Relaxed structures: Co2Ni3Cu2

A uniaxial stress strained Co2Ni3Cu2 along [001]. Positive strain is tensile. Indices refer to the conventional cell of the ordered crystal (Cm). The atoms and the rest of the lattice relaxed, so that the only stress is the imposed one.

Co2Ni3Cu2 (Cm), -1.6% uniaxial strain along [001], spin-polarized, relaxed in PBEsol:
{"group": "Cm", "cell": {"a": 8.231, "b": 2.477, "c": 7.308, "beta": 95.23}, "sites": [["Co", "2a", 0.073, 0.5, 0.2858], ["Co", "2a", 0.1436, 0, 0.5599], ["Cu", "2a", 0.2124, 0.5, 0.8581], ["Cu", "2a", 0.4296, 0, 0.7149], ["Ni", "2a", 0.2854, 0, 0.1469], ["Ni", "2a", 0.358, 0.5, 0.4281], ["Ni", "2a", 0.498, 0.5, 0.0062]]}

Co2Ni3Cu2 (Cm), -0.8% uniaxial strain along [001], spin-polarized, relaxed in PBEsol:
{"group": "Cm", "cell": {"a": 8.215, "b": 2.468, "c": 7.367, "beta": 95.56}, "sites": [["Co", "2a", 0.0729, 0.5, 0.2858], ["Co", "2a", 0.1437, 0, 0.5597], ["Cu", "2a", 0.2124, 0.5, 0.8582], ["Cu", "2a", 0.4297, 0, 0.7147], ["Ni", "2a", 0.2853, 0, 0.1471], ["Ni", "2a", 0.3581, 0.5, 0.428], ["Ni", "2a", 0.4979, 0.5, 0.0064]]}

Co2Ni3Cu2 (Cm), +0.8% uniaxial strain along [001], spin-polarized, relaxed in PBEsol:
{"group": "Cm", "cell": {"a": 8.182, "b": 2.452, "c": 7.486, "beta": 96.14}, "sites": [["Co", "2a", 0.0727, 0.5, 0.2856], ["Co", "2a", 0.1438, 0, 0.5594], ["Cu", "2a", 0.2124, 0.5, 0.8585], ["Cu", "2a", 0.4297, 0, 0.7145], ["Ni", "2a", 0.2852, 0, 0.1475], ["Ni", "2a", 0.3582, 0.5, 0.4278], ["Ni", "2a", 0.4979, 0.5, 0.0068]]}

Co2Ni3Cu2 (Cm), +1.6% uniaxial strain along [001], spin-polarized, relaxed in PBEsol:
{"group": "Cm", "cell": {"a": 8.166, "b": 2.445, "c": 7.546, "beta": 96.4}, "sites": [["Co", "2a", 0.0727, 0.5, 0.2855], ["Co", "2a", 0.1439, 0, 0.5592], ["Cu", "2a", 0.2124, 0.5, 0.8586], ["Cu", "2a", 0.4297, 0, 0.7144], ["Ni", "2a", 0.2851, 0, 0.1477], ["Ni", "2a", 0.3583, 0.5, 0.4277], ["Ni", "2a", 0.4979, 0.5, 0.007]]}

Co2Ni3Cu2 (Cm), +1.6% uniaxial strain along [001], other dimensions held, spin-polarized, relaxed in PBEsol:
{"group": "Cm", "cell": {"a": 8.199, "b": 2.46, "c": 7.545, "beta": 95.95}, "sites": [["Co", "2a", 0.0728, 0.5, 0.2855], ["Co", "2a", 0.1437, 0, 0.5587], ["Cu", "2a", 0.2124, 0.5, 0.8586], ["Cu", "2a", 0.4297, 0, 0.7144], ["Ni", "2a", 0.2853, 0, 0.1478], ["Ni", "2a", 0.3582, 0.5, 0.4277], ["Ni", "2a", 0.498, 0.5, 0.0072]]}
